Relaxed structures: TlHfS2F

One point defect at a time was put into TlHfS2F: S vacancy (2-fold site); Hf vacancy. The perfect cell has 30 atoms. Its lattice was held, and the atoms relaxed.

A neutral S vacancy (2-fold site) in TlHfS2F (P21/m), 30-atom cell, relaxed in HSE06:
29
Lattice="8.01 -3.6939 -0.0127 -2.517 3.6939 8.2545 -8.01 -7.3878 0.0127" pbc="T T T"
S 2.664 -6.437 0.326
S 2.511 -2.798 0.263
S -5.432 -6.481 0.373
Hf -2.962 -2.405 1.182
Hf -3.082 -6.838 1.251
Hf 4.865 -2.783 1.404
F 6.734 -2.706 2.068
F -1.335 -2.871 2.156
F -1.461 -6.427 2.293
Tl 1.132 -4.627 2.64
Tl 1.035 -0.979 2.593
Tl 0.654 -8.292 2.671
S 4.171 -4.698 2.985
S 4.062 -0.948 3.02
S 1.311 0.965 5.199
S -6.659 -2.786 5.304
S 1.373 -2.801 5.283
Tl -3.535 -6.406 5.379
Tl 4.492 -2.758 5.46
Tl -3.565 -2.655 5.811
F -9.299 -4.549 6.226
F -1.228 -0.975 6.198
F -1.227 -4.612 6.363
Hf -7.454 -4.651 6.839
Hf 0.625 -0.892 6.777
Hf 0.659 -4.626 6.862
S 3.101 -0.744 7.786
S -4.971 -4.749 7.85
S -5.08 -0.977 8.18

A neutral S vacancy (2-fold site) in TlHfS2F (P21/m), 30-atom cell, relaxed in PBEsol:
29
Lattice="7.8633 -3.6364 -0.0104 -2.4694 3.6364 8.0575 -7.8633 -7.2728 0.0104" pbc="T T T"
S 2.6 -6.366 0.338
S 2.428 -2.762 0.293
S -5.347 -6.346 0.398
Hf -3.012 -6.68 1.245
Hf -2.9 -2.416 1.156
Hf 4.772 -2.741 1.406
F 6.633 -2.671 2.073
F -1.328 -2.903 2.206
F -1.454 -6.24 2.355
Tl 0.998 -0.96 2.529
Tl 0.743 -8.151 2.576
Tl 1.073 -4.566 2.56
S 4.075 -4.63 2.944
S 3.959 -0.937 2.982
S -6.55 -6.311 5.05
S -6.508 -2.771 5.112
S 1.378 -2.749 5.09
Tl -3.491 -6.242 5.204
Tl 4.403 -2.724 5.418
Tl -3.499 -2.659 5.568
F -1.238 -0.976 6.018
F -1.224 -4.551 6.134
F -9.178 -4.453 6.079
Hf 0.611 -0.879 6.608
Hf -7.334 -4.574 6.684
Hf 0.655 -4.564 6.656
S 3.082 -0.73 7.606
S -4.849 -4.664 7.677
S -4.913 -0.969 7.909

A neutral S vacancy (2-fold site) in TlHfS2F (P21/m), 30-atom cell, relaxed in r2SCAN:
29
Lattice="7.8808 -3.6867 -0.1047 -2.5713 3.6867 8.2029 -7.8808 -7.3734 0.1047" pbc="T T T"
S 2.434 -2.793 0.191
S 2.581 -6.437 0.252
S -5.371 -6.451 0.398
Hf -3.041 -6.785 1.319
Hf -2.947 -2.434 1.255
Hf 4.761 -2.777 1.386
F 6.624 -2.714 2.072
F -1.368 -2.913 2.316
F -1.459 -6.369 2.425
Tl 0.919 -0.975 2.52
Tl 0.677 -8.266 2.58
Tl 0.96 -4.622 2.554
S 4.05 -4.677 2.938
S 3.959 -0.951 2.969
S 1.223 0.968 5.101
S 1.298 -2.792 5.172
Tl -3.487 -6.355 5.337
S -6.602 -2.788 5.287
Tl 4.41 -2.755 5.458
Tl -3.489 -2.709 5.695
F -1.307 -0.988 6.057
F -1.295 -4.609 6.199
F -9.259 -4.511 6.204
Hf 0.585 -4.621 6.745
Hf 0.542 -0.893 6.667
Hf -7.412 -4.633 6.828
S 2.994 -0.761 7.752
S -4.944 -4.723 7.906
S -5.037 -0.971 8.184

A neutral Hf vacancy in TlHfS2F (P21/m), 30-atom cell, relaxed in HSE06:
29
Lattice="8.01 -3.6939 -0.0127 -2.517 3.6939 8.2545 -8.01 -7.3878 0.0127" pbc="T T T"
S 2.665 -6.671 0.331
S 2.407 -3.306 0.902
Hf -3.161 -6.704 1.283
Hf -2.952 -2.982 1.465
Hf 4.995 -2.908 1.511
Tl 0.783 -8.453 1.933
F -1.298 -6.539 1.862
F -1.104 -3.089 1.999
F 6.787 -2.993 2.273
Tl 1.091 -1.015 2.636
Tl 1.978 -4.71 2.925
S -3.963 -4.858 2.988
S 4.24 -1.052 2.961
S -3.4 -1.19 3.193
S 1.241 -6.23 4.68
S 1.407 -2.778 5.29
Tl -4.86 -5.657 5.36
S 0.887 0.878 5.355
F -3.08 -6.684 5.799
Tl -2.289 2.125 5.917
Tl -3.205 -2.595 5.967
F -1.239 -4.445 6.271
F -1.217 -0.958 6.425
Hf 0.604 -4.805 6.738
Hf 0.675 -1.15 6.924
S -5.061 -1.073 7.944
S -4.849 -4.919 8.024
S 3 -1.07 8.044
S -7.903 -2.984 8.24

A neutral Hf vacancy in TlHfS2F (P21/m), 30-atom cell, relaxed in PBEsol:
29
Lattice="7.8633 -3.6364 -0.0104 -2.4694 3.6364 8.0575 -7.8633 -7.2728 0.0104" pbc="T T T"
S -5.271 -6.609 0.012
S 2.596 -6.556 0.345
S 2.363 -3.199 0.78
Hf -3.049 -6.549 1.286
Hf -2.874 -2.898 1.438
Hf 4.912 -2.854 1.473
F -1.188 -6.415 1.885
Tl 0.842 -8.327 2.004
F -1.023 -3.015 1.977
F 6.687 -2.928 2.283
Tl 1.11 -0.959 2.545
Tl 1.872 -4.6 2.845
S -3.867 -4.745 2.936
S 4.138 -1.015 2.92
S -3.344 -1.132 3.154
S 1.219 -6.218 4.604
S 1.459 -2.756 5.113
S 0.792 0.895 5.198
Tl -4.778 -5.526 5.31
F -3.021 -6.684 5.66
Tl 5.327 -1.765 5.682
Tl -3.236 -2.586 5.786
F -1.244 -4.366 6.073
F -1.245 -1.016 6.19
Hf 0.583 -4.748 6.576
Hf 0.64 -1.118 6.726
S -4.918 -1.028 7.726
S 2.982 -1.029 7.806
S -4.62 -4.799 7.857

A neutral Hf vacancy in TlHfS2F (P21/m), 30-atom cell, relaxed in r2SCAN:
29
Lattice="7.8808 -3.6867 -0.1047 -2.5713 3.6867 8.2029 -7.8808 -7.3734 0.1047" pbc="T T T"
S 2.585 -6.652 0.259
S 2.317 -3.26 0.768
Hf -3.083 -6.662 1.328
Hf -2.912 -2.961 1.517
Hf 4.883 -2.895 1.475
Tl 0.716 -8.435 1.944
F -1.214 -6.486 1.917
F -1.06 -3.077 2.075
F 6.649 -2.969 2.309
Tl 1.005 -0.979 2.546
Tl 1.781 -4.676 2.798
S -3.739 -8.392 3.007
S -3.877 -4.842 3.025
S -3.422 -1.173 3.219
S 1.111 -6.235 4.587
S 1.344 -2.776 5.177
S 0.812 0.899 5.277
Tl -4.763 -5.66 5.435
F -3.004 -6.762 5.846
Tl -3.277 -2.594 5.927
Tl -2.415 1.958 5.899
F -1.34 -4.433 6.126
F -1.3 -0.979 6.258
Hf 0.495 -4.804 6.623
Hf 0.585 -1.146 6.802
S -5.038 -1.045 7.937
S 2.895 -1.049 7.961
S -4.746 -4.903 8.073
S -7.855 -3.002 8.2
